Relaxed structures: BaGa2Si2

One point defect at a time was put into BaGa2Si2: Si vacancy; Ga vacancy; O interstitial. The perfect cell has 30 atoms. Its lattice was held, and the atoms relaxed.

BaGa2Si2 (Cmcm), relaxed in PBEsol:
{"group": "Cmcm", "cell": {"a": 4.269, "b": 10.625, "c": 9.811}, "sites": [["Ba", "4c", 0, 0.0856, 0.25], ["Ga", "8f", 0, 0.3853, 0.0352], ["Si", "8f", 0, 0.2008, 0.6275]]}

BaGa2Si2 (Cmcm), relaxed in r2SCAN+rVV10:
{"group": "Cmcm", "cell": {"a": 4.266, "b": 10.709, "c": 9.913}, "sites": [["Ba", "4c", 0, 0.085, 0.25], ["Ga", "8f", 0, 0.3846, 0.0337], ["Si", "8f", 0, 0.2005, 0.6285]]}

A neutral Si vacancy in BaGa2Si2 (Cmcm), 30-atom cell, relaxed in r2SCAN:
29
Lattice="6.4218 5.3717 0 -6.4218 5.3717 0 0 0 9.9718" pbc="T T T"
Ga 0 4.13 0.347
Ga 4.281 4.13 0.347
Ga -4.281 4.112 0.366
Si -2.153 3.208 1.316
Si 2.141 3.218 1.3
Si 0.013 8.579 1.316
Ba 0.011 0.905 2.407
Ba -2.152 6.276 2.407
Ba 2.141 6.292 2.444
Si 2.141 3.206 3.709
Si -2.159 3.2 3.763
Si 0.019 8.572 3.763
Ga -4.281 4.165 4.574
Ga 0.023 4.128 4.676
Ga 4.258 4.128 4.676
Ga -4.281 6.581 5.338
Ga -0.074 6.627 5.331
Ga 4.355 6.627 5.331
Si 0.024 2.165 6.297
Si -2.165 7.537 6.297
Ba -2.183 4.401 7.456
Ba 2.141 4.577 7.479
Ba 0.042 9.772 7.456
Si 2.141 7.563 8.641
Si 0.005 2.154 8.7
Si -2.146 7.525 8.7
Ga -4.281 6.607 9.631
Ga 0.031 6.62 9.626
Ga 4.251 6.62 9.626

A neutral Si vacancy in BaGa2Si2 (Cmcm), 30-atom cell, relaxed in PBEsol:
29
Lattice="6.4038 5.3125 0 -6.4038 5.3125 0 0 0 9.8112" pbc="T T T"
Ga -4.269 4.048 0.31
Ga -0.001 4.096 0.369
Ga 4.27 4.096 0.369
Si -2.162 3.169 1.275
Si 2.135 3.161 1.269
Si 0.028 8.482 1.275
Ba -0.005 0.904 2.393
Ba -2.13 6.217 2.393
Ba 2.135 6.205 2.42
Si -2.152 3.161 3.711
Si 2.135 3.15 3.672
Si 0.017 8.473 3.711
Ga -4.269 4.115 4.5
Ga 0.025 4.118 4.583
Ga 4.244 4.118 4.583
Ga -4.269 6.498 5.297
Ga 0.056 6.576 5.354
Ga 4.213 6.576 5.354
Si -0.01 2.145 6.169
Si -2.125 7.458 6.169
Ba -2.141 4.394 7.34
Ba 0.007 9.707 7.34
Ba 2.135 4.42 7.373
Si 2.135 7.461 8.331
Si -0.012 2.135 8.572
Si -2.123 7.448 8.572
Ga -4.269 6.516 9.447
Ga 0.057 6.542 9.43
Ga 4.213 6.542 9.43

A neutral Si vacancy in BaGa2Si2 (Cmcm), 30-atom cell, relaxed in r2SCAN+rVV10:
29
Lattice="6.399 5.3546 0 -6.399 5.3546 0 0 0 9.9132" pbc="T T T"
Ga -0.001 4.122 0.348
Ga 4.267 4.122 0.348
Ga -4.266 4.101 0.352
Si -2.15 3.197 1.303
Si 2.133 3.204 1.287
Si 0.017 8.551 1.303
Ba 0.007 0.902 2.403
Ba -2.14 6.256 2.403
Ba 2.133 6.265 2.437
Si -2.154 3.189 3.746
Si 2.133 3.193 3.691
Si 0.021 8.544 3.746
Ga -4.266 4.158 4.547
Ga 0.023 4.124 4.645
Ga 4.243 4.124 4.645
Ga -4.266 6.557 5.311
Ga -0.043 6.606 5.322
Ga 4.309 6.606 5.322
Si 0.016 2.157 6.252
Si -2.149 7.512 6.252
Ba -2.168 4.397 7.411
Ba 2.133 4.542 7.436
Ba 0.035 9.752 7.411
Si 2.133 7.534 8.555
Si 0.003 2.147 8.651
Si -2.136 7.502 8.651
Ga -4.266 6.58 9.571
Ga 0.034 6.595 9.562
Ga 4.232 6.595 9.562

A neutral Ga vacancy in BaGa2Si2 (Cmcm), 30-atom cell, relaxed in r2SCAN:
29
Lattice="6.4218 5.3717 0 -6.4218 5.3717 0 0 0 9.9718" pbc="T T T"
Ga 0.034 4.141 0.34
Ga 4.247 4.141 0.34
Si -2.036 3.201 1.266
Si 2.141 3.246 1.303
Si -0.105 8.573 1.266
Ba 0.06 0.874 2.481
Ba -2.201 6.246 2.481
Ba 2.141 6.352 2.46
Si -2.117 3.178 3.631
Si -0.024 8.55 3.631
Si 2.141 3.237 3.68
Ga -4.281 4.075 4.663
Ga -0.014 4.125 4.652
Ga 4.295 4.125 4.652
Ga -4.281 6.619 5.323
Ga 0 6.607 5.291
Ga 4.282 6.607 5.291
Si -0.02 2.167 6.283
Si -2.12 7.538 6.283
Si 2.141 7.461 6.263
Ba 2.141 4.419 7.481
Ba -2.207 4.464 7.602
Ba 0.066 9.835 7.602
Si 2.141 7.532 8.631
Si -0.022 2.194 8.688
Si -2.119 7.566 8.688
Ga 0.038 6.668 9.632
Ga 4.244 6.668 9.632
Ga -4.281 6.603 9.686

A neutral Ga vacancy in BaGa2Si2 (Cmcm), 30-atom cell, relaxed in PBEsol:
29
Lattice="6.4038 5.3125 0 -6.4038 5.3125 0 0 0 9.8112" pbc="T T T"
Ga 0.02 4.091 0.36
Ga 4.249 4.091 0.36
Si -2.12 3.21 1.198
Si 2.135 3.152 1.246
Si -0.015 8.523 1.198
Ba 2.135 6.255 2.424
Ba 0.023 0.907 2.457
Ba -2.158 6.22 2.457
Si -2.136 3.165 3.575
Si 2.135 3.188 3.628
Si 0.002 8.478 3.575
Ga -4.269 4.056 4.581
Ga -0.012 4.094 4.555
Ga 4.281 4.094 4.555
Ga 0.008 6.541 5.226
Ga 4.261 6.541 5.226
Ga -4.269 6.535 5.257
Si -0.013 2.145 6.17
Si 2.135 7.408 6.183
Si -2.122 7.458 6.17
Ba -2.174 4.406 7.436
Ba 2.135 4.379 7.385
Ba 0.04 9.718 7.436
Si -0.01 2.149 8.57
Si -2.124 7.462 8.57
Si 2.135 7.508 8.567
Ga -4.269 6.39 9.522
Ga 0.032 6.56 9.467
Ga 4.237 6.56 9.467

A neutral Ga vacancy in BaGa2Si2 (Cmcm), 30-atom cell, relaxed in r2SCAN+rVV10:
29
Lattice="6.399 5.3546 0 -6.399 5.3546 0 0 0 9.9132" pbc="T T T"
Ga 0.029 4.13 0.341
Ga 4.237 4.13 0.341
Si -2.054 3.203 1.246
Si -0.079 8.557 1.246
Si 2.133 3.226 1.288
Ba 0.051 0.879 2.469
Ba -2.184 6.234 2.469
Ba 2.133 6.32 2.452
Si -2.116 3.174 3.612
Si -0.017 8.528 3.612
Si 2.133 3.223 3.663
Ga -4.266 4.072 4.636
Ga -0.015 4.117 4.622
Ga 4.281 4.117 4.622
Ga -4.266 6.592 5.294
Ga 0 6.584 5.263
Ga 4.266 6.584 5.263
Si -0.018 2.159 6.242
Si 2.133 7.443 6.228
Si -2.115 7.514 6.242
Ba 2.133 4.41 7.44
Ba -2.194 4.45 7.548
Ba 0.061 9.804 7.548
Si -0.02 2.182 8.643
Si -2.113 7.536 8.643
Si 2.133 7.516 8.595
Ga -4.266 6.556 9.63
Ga 0.037 6.636 9.575
Ga 4.229 6.636 9.575

A neutral O interstitial in BaGa2Si2 (Cmcm), 30-atom cell, relaxed in r2SCAN:
31
Lattice="6.4218 5.3717 0 -6.4218 5.3717 0 0 0 9.9718" pbc="T T T"
Ga -4.259 4.228 0.283
Ga 0 4.199 0.336
Ga 4.259 4.228 0.283
Si 0 8.759 1.158
Si -2.15 3.286 1.287
Si 2.15 3.286 1.287
Ba 0 1.04 2.425
Ba -2.144 6.339 2.47
Ba 2.144 6.339 2.47
Si 0 8.766 3.561
Si -2.15 3.256 3.716
Si 2.15 3.256 3.716
O 0 7.091 3.753
Ga -4.296 4.168 4.646
Ga 4.296 4.168 4.646
Ga 0 4.037 4.764
Ga -4.279 6.627 5.329
Ga 4.279 6.627 5.329
Ga 0 6.449 5.591
Si 0 2.114 6.318
Si -2.142 7.571 6.26
Si 2.142 7.571 6.26
Ba -2.14 4.487 7.491
Ba 2.14 4.487 7.491
Ba 0 9.862 7.495
Si 0 2.203 8.709
Si -2.139 7.602 8.669
Si 2.139 7.602 8.669
Ga -4.266 6.697 9.619
Ga 0 6.697 9.638
Ga 4.266 6.697 9.619

A neutral O interstitial in BaGa2Si2 (Cmcm), 30-atom cell, relaxed in PBEsol:
31
Lattice="6.4038 5.3125 0 -6.4038 5.3125 0 0 0 9.8112" pbc="T T T"
Ga -4.24 4.189 0.294
Ga 0 4.161 0.346
Ga 4.24 4.189 0.294
Si 0 8.659 1.114
Si -2.141 3.246 1.256
Si 2.141 3.246 1.256
Ba 0 1.028 2.382
Ba -2.145 6.275 2.425
Ba 2.145 6.275 2.425
Si 0 8.674 3.507
Si -2.14 3.221 3.669
Si 2.14 3.221 3.669
O 0 6.987 3.673
Ga -4.283 4.134 4.559
Ga 4.283 4.134 4.559
Ga 0 4.007 4.685
Ga -4.27 6.548 5.257
Ga 4.27 6.548 5.257
Ga 0 6.384 5.538
Si -2.141 7.496 6.149
Si 2.141 7.496 6.149
Si 0 2.088 6.217
Ba -2.133 4.432 7.368
Ba 2.133 4.432 7.368
Ba 0 9.745 7.379
Si -2.133 7.519 8.541
Si 2.133 7.519 8.541
Si 0 2.178 8.589
Ga -4.253 6.614 9.446
Ga 4.253 6.614 9.446
Ga 0 6.605 9.461

A neutral O interstitial in BaGa2Si2 (Cmcm), 30-atom cell, relaxed in r2SCAN+rVV10:
31
Lattice="6.399 5.3546 0 -6.399 5.3546 0 0 0 9.9132" pbc="T T T"
Ga -4.243 4.219 0.282
Ga 0 4.191 0.335
Ga 4.243 4.219 0.282
Si 0 8.73 1.145
Si -2.141 3.275 1.276
Si 2.141 3.275 1.276
Ba 0 1.032 2.415
Ba -2.14 6.316 2.456
Ba 2.14 6.316 2.456
Si 0 8.74 3.542
Si -2.142 3.246 3.698
Si 2.142 3.246 3.698
O 0 7.065 3.726
Ga -4.281 4.159 4.618
Ga 4.281 4.159 4.618
Ga 0 4.031 4.736
Ga -4.264 6.602 5.299
Ga 4.264 6.602 5.299
Ga 0 6.428 5.564
Si -2.135 7.548 6.219
Si 2.135 7.548 6.219
Si 0 2.108 6.278
Ba -2.132 4.474 7.448
Ba 2.132 4.474 7.448
Ba 0 9.833 7.45
Si -2.132 7.577 8.622
Si 2.132 7.577 8.622
Si 0 2.196 8.662
Ga -4.251 6.671 9.561
Ga 0 6.669 9.58
Ga 4.251 6.671 9.561
